Relaxed structures: Pb3S2Se

One point defect at a time was put into Pb3S2Se: Se vacancy; Pb vacancy (next to 5 S and 1 Se); Cu interstitial. The perfect cell has 30 atoms. Its lattice was held, and the atoms relaxed.

Pb3S2Se (I4/mmm), relaxed in PBE (VASP):
{"group": "I4/mmm", "cell": {"a": 4.301, "c": 18.225}, "sites": [["Pb", "2b", 0, 0, 0.5], ["Pb", "4e", 0, 0, 0.17], ["S", "4e", 0, 0, 0.3333], ["Se", "2a", 0, 0, 0]]}

A neutral Se vacancy in Pb3S2Se (I4/mmm), 30-atom cell, relaxed in PBE (VASP):
{"group": "I4/m", "cell": {"a": 9.617, "c": 18.225}, "sites": [["Pb", "2b", 0, 0, 0.5], ["Pb", "4e", 0, 0, 0.1668], ["Pb", "8h", 0.0987, 0.288, 0], ["Pb", "16i", 0.0999, 0.2998, 0.3299], ["S", "4e", 0, 0, 0.3296], ["S", "16i", 0.1013, 0.2975, 0.1661], ["Se", "8h", 0.0949, 0.3036, 0.5]]}

A neutral Pb vacancy (next to 5 S and 1 Se) in Pb3S2Se (I4/mmm), 30-atom cell, relaxed in PBE (VASP):
{"group": "I4", "cell": {"a": 9.617, "c": 18.225}, "sites": [["Pb", "2a", 0, 0, 0.1001], ["Pb", "2a", 0, 0, 0.7695], ["Pb", "8c", 0.0976, 0.2945, 0.2745], ["Pb", "8c", 0.0983, 0.3027, 0.9288], ["Pb", "8c", 0.0986, 0.2972, 0.5937], ["S", "2a", 0, 0, 0.2576], ["S", "2a", 0, 0, 0.933], ["S", "8c", 0.1, 0.3169, 0.4363], ["S", "8c", 0.1001, 0.3015, 0.766], ["Se", "2a", 0, 0, 0.6001], ["Se", "8c", 0.0998, 0.2998, 0.1031]]}

A neutral Cu interstitial in Pb3S2Se (I4/mmm), 30-atom cell, relaxed in PBE (VASP):
31
Lattice="-4.301 -8.602 0 8.602 -4.301 0 -2.1505 6.4515 9.1125" pbc="T T T"
Pb 2.15 -6.451 0.034
Se 0 0 0
Se 0.019 -8.638 0.055
Se 4.282 -4.265 0.055
Pb -2.13 -6.575 0.211
Pb 6.431 -6.328 0.211
S 2.15 -6.451 3.04
S 2.127 -2.156 2.962
S 6.475 -2.144 2.962
Pb 0.03 -8.653 3.148
Pb 4.34 -8.55 3.065
S -2.148 -6.47 3.121
Pb -0.039 -4.353 3.065
Pb 4.271 -4.25 3.148
S -2.153 -2.132 3.121
Pb 0 0 3.076
Pb 1.858 -2.201 5.849
Pb -1.858 2.201 5.849
Pb 2.15 -6.451 6.036
S -4.241 -4.257 6.028
S -0.06 -4.345 6.028
Pb -2.208 -2.089 6.08
S 0 0 6.074
Pb 2.207 2.089 6.08
S 4.288 -4.224 6.16
S 4.314 -0.077 6.16
Cu 4.301 -2.151 7.329
Se 2.227 -2.147 9.009
Se -2.227 2.147 9.009
Pb 0.027 -4.284 9.091
Pb -0.027 4.284 9.091
